Relaxed structures: Pt4Pd7Ni

The amount of Co in Pt4Pd7Ni was varied, by putting it in place of one Pd atom (site 3 of 4) in cells of 48 and 12 atoms. In each cell the atoms and the lattice relaxed.

Pt4Pd7Ni (P-3m1), spin-polarized, relaxed in PBEsol (our DFT code):
{"group": "P-3m1", "cell": {"a": 2.733, "c": 26.74}, "sites": [["Ni", "1a", 0, 0, 0], ["Pd", "1b", 0, 0, 0.5], ["Pd", "2c", 0, 0, 0.2463], ["Pd", "2d", "1/3", "2/3", 0.0752], ["Pd", "2d", "1/3", "2/3", 0.3301], ["Pt", "2d", "1/3", "2/3", 0.5849], ["Pt", "2d", "1/3", "2/3", 0.8391]]}

Pt4Pd7Ni (P-3m1), spin-polarized, relaxed in r2SCAN (our DFT code):
{"group": "P-3m1", "cell": {"a": 2.749, "c": 27.109}, "sites": [["Ni", "1a", 0, 0, 0], ["Pd", "1b", 0, 0, 0.5], ["Pd", "2c", 0, 0, 0.2467], ["Pd", "2d", "1/3", "2/3", 0.0746], ["Pd", "2d", "1/3", "2/3", 0.3303], ["Pt", "2d", "1/3", "2/3", 0.5848], ["Pt", "2d", "1/3", "2/3", 0.8389]]}

Pt4Pd7Ni (P-3m1), spin-polarized, relaxed in HSE06 (our DFT code) (doubtful):
{"group": "P-3m1", "cell": {"a": 2.752, "c": 27.061}, "sites": [["Ni", "1a", 0, 0, 0], ["Pd", "1b", 0, 0, 0.5], ["Pd", "2c", 0, 0, 0.248], ["Pd", "2d", "1/3", "2/3", 0.0754], ["Pd", "2d", "1/3", "2/3", 0.3312], ["Pt", "2d", "1/3", "2/3", 0.5845], ["Pt", "2d", "1/3", "2/3", 0.8377]]}

Pt4Pd7Ni (P-3m1), spin-polarized, relaxed in optB88-vdW (SIESTA):
{"group": "P-3m1", "cell": {"a": 2.777, "c": 27.213}, "sites": [["Ni", "1a", 0, 0, 0], ["Pd", "1b", 0, 0, 0.5], ["Pd", "2c", 0, 0, 0.2461], ["Pd", "2d", "1/3", "2/3", 0.0747], ["Pd", "2d", "1/3", "2/3", 0.33], ["Pt", "2d", "1/3", "2/3", 0.5849], ["Pt", "2d", "1/3", "2/3", 0.8394]]}

Co substituting for Pd (site 3 of 4) in Pt4Pd7Ni (P-3m1), 3.57% Co, spin-polarized, relaxed in PBEsol (our DFT code):
{"group": "P3m1", "cell": {"a": 5.454, "c": 26.706}, "sites": [["Co", "1a", 0, 0, 0.0771], ["Ni", "1b", "1/3", "2/3", 0.9999], ["Ni", "3d", 0.3097, 0.1549, 0.0022], ["Pd", "1a", 0, 0, 0.3293], ["Pd", "1b", "1/3", "2/3", 0.245], ["Pd", "1b", "1/3", "2/3", 0.4998], ["Pd", "1b", "1/3", "2/3", 0.7543], ["Pd", "1c", "2/3", "1/3", 0.6701], ["Pd", "1c", "2/3", "1/3", 0.9279], ["Pd", "3d", 0, 0.5, 0.0747], ["Pd", "3d", 0, 0.5, 0.3293], ["Pd", "3d", 0.1665, 0.333, 0.9253], ["Pd", "3d", 0.1667, 0.3334, 0.6702], ["Pd", "3d", 0.3329, 0.1665, 0.2452], ["Pd", "3d", 0.3334, 0.1667, 0.4997], ["Pd", "3d", 0.3335, 0.1668, 0.7541], ["Pt", "1a", 0, 0, 0.5849], ["Pt", "1a", 0, 0, 0.8396], ["Pt", "1c", "2/3", "1/3", 0.1601], ["Pt", "1c", "2/3", "1/3", 0.4146], ["Pt", "3d", 0, 0.5, 0.5849], ["Pt", "3d", 0.1656, 0.3312, 0.159], ["Pt", "3d", 0.1667, 0.3334, 0.4146], ["Pt", "3d", 0.5004, 0.0007, 0.84]]}

Co substituting for Pd (site 3 of 4) in Pt4Pd7Ni (P-3m1), 3.57% Co, spin-polarized, relaxed in r2SCAN (our DFT code) (doubtful):
{"group": "P3m1", "cell": {"a": 5.492, "c": 27.028}, "sites": [["Co", "1a", 0, 0, 0.0797], ["Ni", "1b", "1/3", "2/3", 0.9997], ["Ni", "3d", 0.3131, 0.1565, 0.0015], ["Pd", "1a", 0, 0, 0.3295], ["Pd", "1b", "1/3", "2/3", 0.2459], ["Pd", "1b", "1/3", "2/3", 0.4998], ["Pd", "1b", "1/3", "2/3", 0.7538], ["Pd", "1c", "2/3", "1/3", 0.6698], ["Pd", "1c", "2/3", "1/3", 0.9275], ["Pd", "3d", 0.0005, 0.5003, 0.0743], ["Pd", "3d", 0.1665, 0.3331, 0.9255], ["Pd", "3d", 0.1667, 0.3335, 0.6698], ["Pd", "3d", 0.3333, 0.1666, 0.2458], ["Pd", "3d", 0.3333, 0.1667, 0.4998], ["Pd", "3d", 0.3335, 0.1667, 0.7535], ["Pd", "3d", 0.5, 0.0001, 0.3298], ["Pt", "1a", 0, 0, 0.5847], ["Pt", "1a", 0, 0, 0.839], ["Pt", "1c", "2/3", "1/3", 0.1603], ["Pt", "1c", "2/3", "1/3", 0.4149], ["Pt", "3d", 0, 0.5, 0.5847], ["Pt", "3d", 0.166, 0.332, 0.1595], ["Pt", "3d", "1/6", 0.3333, 0.4149], ["Pt", "3d", 0.5003, 0.0006, 0.8394]]}

Co substituting for Pd (site 3 of 4) in Pt4Pd7Ni (P-3m1), 14.3% Co, spin-polarized, relaxed in PBEsol (our DFT code):
12
Lattice="2.7136 0 0 -1.3568 2.35 0 0 0 26.5801" pbc="T T T"
Ni 0 0 0.185
Co 0 1.567 2.03
Pt 1.357 0.783 4.096
Pd 0 0 6.415
Pd 0 1.567 8.679
Pt 1.357 0.783 10.972
Pd 0 0 13.258
Pt 0 1.567 15.544
Pd 1.357 0.783 17.834
Pd 0 0 20.09
Pt 0 1.567 22.389
Pd 1.357 0.783 24.699

Co substituting for Pd (site 3 of 4) in Pt4Pd7Ni (P-3m1), 14.3% Co, spin-polarized, relaxed in r2SCAN (our DFT code) (doubtful):
12
Lattice="2.7309 0 0 -1.3655 2.365 0 0 0 26.869" pbc="T T T"
Ni 0 0 0.184
Co 0 1.577 2.054
Pt 1.365 0.788 4.127
Pd 0 0 6.479
Pd 0 1.577 8.767
Pt 1.365 0.788 11.089
Pd 0 0 13.402
Pt 0 1.577 15.715
Pd 1.365 0.788 18.032
Pd 0 0 20.312
Pt 0 1.577 22.638
Pd 1.365 0.788 24.98

Co substituting for Pd (site 3 of 4) in Pt4Pd7Ni (P-3m1), 14.3% Co, spin-polarized, relaxed in HSE06 (our DFT code) (doubtful):
12
Lattice="2.7432 0 0 -1.3716 2.3757 0 0 0 26.8665" pbc="T T T"
Ni 0 0 0.116
Co 0 1.584 2.074
Pt 1.372 0.792 4.203
Pd 0 0 6.552
Pd 0 1.584 8.837
Pt 1.372 0.792 11.134
Pd 0 0 13.418
Pt 0 1.584 15.699
Pd 1.372 0.792 17.993
Pd 0 0 20.267
Pt 0 1.584 22.569
Pd 1.372 0.792 24.904

Co substituting for Pd (site 3 of 4) in Pt4Pd7Ni (P-3m1), 14.3% Co, spin-polarized, relaxed in optB88-vdW (SIESTA):
12
Lattice="2.7558 0 0 -1.3779 2.3866 0 0 0 27.0507" pbc="T T T"
Ni 0 0 0.198
Co 0 1.591 2.058
Pt 1.378 0.796 4.148
Pd 0 0 6.516
Pd 0 1.591 8.824
Pt 1.378 0.796 11.162
Pd 0 0 13.49
Pt 0 1.591 15.819
Pd 1.378 0.796 18.153
Pd 0 0 20.455
Pt 0 1.591 22.798
Pd 1.378 0.796 25.157
